Relaxed structures: La2Zr2O7

In La2Zr2O7, one Zr atom in 8 was replaced by Zn or Rh. All runs used one cell of 44 atoms, in which the atoms and the lattice relaxed.

Zn substituting for Zr in La2Zr2O7 (Fd-3m), 1 in 8, spin-polarized, relaxed in r2SCAN:
{"group": "P2/m", "cell": {"a": 7.62, "b": 7.632, "c": 10.775, "beta": 90.31}, "sites": [["La", "1b", 0, 0.5, 0], ["La", "1c", 0, 0, 0.5], ["La", "1e", 0.5, 0.5, 0], ["La", "1g", 0.5, 0, 0.5], ["La", "4o", 0.2475, 0.2479, 0.7525], ["O", "2m", 0.2483, 0, 0.9172], ["O", "2m", 0.2485, 0, 0.3316], ["O", "2m", 0.2506, 0, 0.6245], ["O", "2n", 0.245, 0.5, 0.1674], ["O", "2n", 0.2503, 0.5, 0.5812], ["O", "2n", 0.2507, 0.5, 0.875], ["O", "4o", 0.039, 0.203, 0.1225], ["O", "4o", 0.0423, 0.2935, 0.3734], ["O", "4o", 0.4533, 0.2932, 0.3747], ["O", "4o", 0.4573, 0.2064, 0.125], ["Zn", "1a", 0, 0, 0], ["Zr", "1d", 0.5, 0, 0], ["Zr", "1f", 0, 0.5, 0.5], ["Zr", "1h", 0.5, 0.5, 0.5], ["Zr", "4o", 0.248, 0.2474, 0.2481]]}

Zn substituting for Zr in La2Zr2O7 (Fd-3m), 1 in 8, spin-polarized, relaxed in PBEsol:
{"group": "P2/m", "cell": {"a": 7.564, "b": 7.584, "c": 10.701, "beta": 90.43}, "sites": [["La", "1b", 0, 0.5, 0], ["La", "1c", 0, 0, 0.5], ["La", "1e", 0.5, 0.5, 0], ["La", "1g", 0.5, 0, 0.5], ["La", "4o", 0.2482, 0.2481, 0.7523], ["O", "2m", 0.248, 0, 0.3327], ["O", "2m", 0.2491, 0, 0.9151], ["O", "2m", 0.2509, 0, 0.6245], ["O", "2n", 0.2449, 0.5, 0.1664], ["O", "2n", 0.2506, 0.5, 0.5824], ["O", "2n", 0.2507, 0.5, 0.8749], ["O", "4o", 0.0368, 0.2048, 0.1227], ["O", "4o", 0.0408, 0.2924, 0.3736], ["O", "4o", 0.4541, 0.292, 0.3748], ["O", "4o", 0.4575, 0.2078, 0.1248], ["Zn", "1a", 0, 0, 0], ["Zr", "1d", 0.5, 0, 0], ["Zr", "1f", 0, 0.5, 0.5], ["Zr", "1h", 0.5, 0.5, 0.5], ["Zr", "4o", 0.247, 0.2473, 0.2478]]}

Zn substituting for Zr in La2Zr2O7 (Fd-3m), 1 in 8, spin-polarized, relaxed in r2SCAN+D3(BJ)-ATM:
{"group": "P2/m", "cell": {"a": 7.604, "b": 7.616, "c": 10.754, "beta": 90.31}, "sites": [["La", "1b", 0, 0.5, 0], ["La", "1c", 0, 0, 0.5], ["La", "1e", 0.5, 0.5, 0], ["La", "1g", 0.5, 0, 0.5], ["La", "4o", 0.2475, 0.248, 0.7524], ["O", "2m", 0.248, 0, 0.9173], ["O", "2m", 0.2485, 0, 0.3318], ["O", "2m", 0.2506, 0, 0.6246], ["O", "2n", 0.2449, 0.5, 0.1671], ["O", "2n", 0.2503, 0.5, 0.5814], ["O", "2n", 0.2506, 0.5, 0.875], ["O", "4o", 0.039, 0.2029, 0.1224], ["O", "4o", 0.0421, 0.2933, 0.3734], ["O", "4o", 0.4535, 0.293, 0.3747], ["O", "4o", 0.4576, 0.2066, 0.125], ["Zn", "1a", 0, 0, 0], ["Zr", "1d", 0.5, 0, 0], ["Zr", "1f", 0, 0.5, 0.5], ["Zr", "1h", 0.5, 0.5, 0.5], ["Zr", "4o", 0.248, 0.2473, 0.248]]}

Zn substituting for Zr in La2Zr2O7 (Fd-3m), 1 in 8, spin-polarized, relaxed in HSE06:
{"group": "P2/m", "cell": {"a": 7.603, "b": 7.61, "c": 10.749, "beta": 90.21}, "sites": [["La", "1b", 0, 0.5, 0], ["La", "1c", 0, 0, 0.5], ["La", "1e", 0.5, 0.5, 0], ["La", "1g", 0.5, 0, 0.5], ["La", "4o", 0.247, 0.2483, 0.7521], ["O", "2m", 0.2484, 0, 0.9164], ["O", "2m", 0.2487, 0, 0.3311], ["O", "2m", 0.2505, 0, 0.6244], ["O", "2n", 0.2458, 0.5, 0.1677], ["O", "2n", 0.2501, 0.5, 0.5808], ["O", "2n", 0.251, 0.5, 0.8749], ["O", "4o", 0.0385, 0.2049, 0.1231], ["O", "4o", 0.0427, 0.2936, 0.3735], ["O", "4o", 0.4534, 0.2934, 0.3748], ["O", "4o", 0.457, 0.2058, 0.1249], ["Zn", "1a", 0, 0, 0], ["Zr", "1d", 0.5, 0, 0], ["Zr", "1f", 0, 0.5, 0.5], ["Zr", "1h", 0.5, 0.5, 0.5], ["Zr", "4o", 0.2493, 0.2479, 0.2487]]}

Rh substituting for Zr in La2Zr2O7 (Fd-3m), 1 in 8, spin-polarized, relaxed in r2SCAN:
{"group": "P2/m", "cell": {"a": 7.631, "b": 7.611, "c": 10.772, "beta": 90.19}, "sites": [["La", "1b", 0, 0.5, 0], ["La", "1c", 0, 0, 0.5], ["La", "1e", 0.5, 0.5, 0], ["La", "1g", 0.5, 0, 0.5], ["La", "4o", 0.2492, 0.2475, 0.7524], ["O", "2m", 0.2464, 0, 0.9196], ["O", "2m", 0.2489, 0, 0.3322], ["O", "2m", 0.2504, 0, 0.6246], ["O", "2n", 0.2421, 0.5, 0.1667], ["O", "2n", 0.249, 0.5, 0.8756], ["O", "2n", 0.2501, 0.5, 0.5808], ["O", "4o", 0.0421, 0.2934, 0.3728], ["O", "4o", 0.0437, 0.1956, 0.1209], ["O", "4o", 0.4549, 0.2928, 0.3743], ["O", "4o", 0.4589, 0.2076, 0.1254], ["Rh", "1a", 0, 0, 0], ["Zr", "1d", 0.5, 0, 0], ["Zr", "1f", 0, 0.5, 0.5], ["Zr", "1h", 0.5, 0.5, 0.5], ["Zr", "4o", 0.2492, 0.2479, 0.2486]]}

Rh substituting for Zr in La2Zr2O7 (Fd-3m), 1 in 8, spin-polarized, relaxed in PBEsol:
{"group": "P2/m", "cell": {"a": 7.568, "b": 7.564, "c": 10.695, "beta": 90.14}, "sites": [["La", "1b", 0, 0.5, 0], ["La", "1c", 0, 0, 0.5], ["La", "1e", 0.5, 0.5, 0], ["La", "1g", 0.5, 0, 0.5], ["La", "4o", 0.249, 0.2482, 0.7519], ["O", "2m", 0.2443, 0, 0.9204], ["O", "2m", 0.2489, 0, 0.3335], ["O", "2m", 0.2501, 0, 0.6249], ["O", "2n", 0.2432, 0.5, 0.1656], ["O", "2n", 0.2494, 0.5, 0.8753], ["O", "2n", 0.25, 0.5, 0.5826], ["O", "4o", 0.0411, 0.2924, 0.373], ["O", "4o", 0.043, 0.1982, 0.1204], ["O", "4o", 0.4564, 0.2916, 0.3743], ["O", "4o", 0.4612, 0.2084, 0.1256], ["Rh", "1a", 0, 0, 0], ["Zr", "1d", 0.5, 0, 0], ["Zr", "1f", 0, 0.5, 0.5], ["Zr", "1h", 0.5, 0.5, 0.5], ["Zr", "4o", 0.249, 0.2477, 0.2483]]}

Rh substituting for Zr in La2Zr2O7 (Fd-3m), 1 in 8, spin-polarized, relaxed in r2SCAN+D3(BJ)-ATM:
{"group": "P2/m", "cell": {"a": 7.616, "b": 7.596, "c": 10.751, "beta": 90.18}, "sites": [["La", "1b", 0, 0.5, 0], ["La", "1c", 0, 0, 0.5], ["La", "1e", 0.5, 0.5, 0], ["La", "1g", 0.5, 0, 0.5], ["La", "4o", 0.2493, 0.2476, 0.7523], ["O", "2m", 0.2463, 0, 0.9197], ["O", "2m", 0.2489, 0, 0.3323], ["O", "2m", 0.2504, 0, 0.6245], ["O", "2n", 0.2421, 0.5, 0.1665], ["O", "2n", 0.249, 0.5, 0.8756], ["O", "2n", 0.2501, 0.5, 0.5811], ["O", "4o", 0.0419, 0.2933, 0.3728], ["O", "4o", 0.0436, 0.1957, 0.1208], ["O", "4o", 0.4551, 0.2927, 0.3743], ["O", "4o", 0.4591, 0.2078, 0.1254], ["Rh", "1a", 0, 0, 0], ["Zr", "1d", 0.5, 0, 0], ["Zr", "1f", 0, 0.5, 0.5], ["Zr", "1h", 0.5, 0.5, 0.5], ["Zr", "4o", 0.2492, 0.2478, 0.2485]]}

Rh substituting for Zr in La2Zr2O7 (Fd-3m), 1 in 8, spin-polarized, relaxed in HSE06:
{"group": "P2/m", "cell": {"a": 7.604, "b": 7.587, "c": 10.736, "beta": 90.2}, "sites": [["La", "1b", 0, 0.5, 0], ["La", "1c", 0, 0, 0.5], ["La", "1e", 0.5, 0.5, 0], ["La", "1g", 0.5, 0, 0.5], ["La", "4o", 0.2491, 0.2474, 0.7526], ["O", "2m", 0.2458, 0, 0.9205], ["O", "2m", 0.2491, 0, 0.3319], ["O", "2m", 0.2504, 0, 0.6247], ["O", "2n", 0.242, 0.5, 0.1666], ["O", "2n", 0.2488, 0.5, 0.8756], ["O", "2n", 0.2501, 0.5, 0.5806], ["O", "4o", 0.0423, 0.2935, 0.3728], ["O", "4o", 0.0439, 0.1946, 0.1206], ["O", "4o", 0.4545, 0.2931, 0.3742], ["O", "4o", 0.459, 0.2075, 0.1255], ["Rh", "1a", 0, 0, 0], ["Zr", "1d", 0.5, 0, 0], ["Zr", "1f", 0, 0.5, 0.5], ["Zr", "1h", 0.5, 0.5, 0.5], ["Zr", "4o", 0.2491, 0.2477, 0.2484]]}
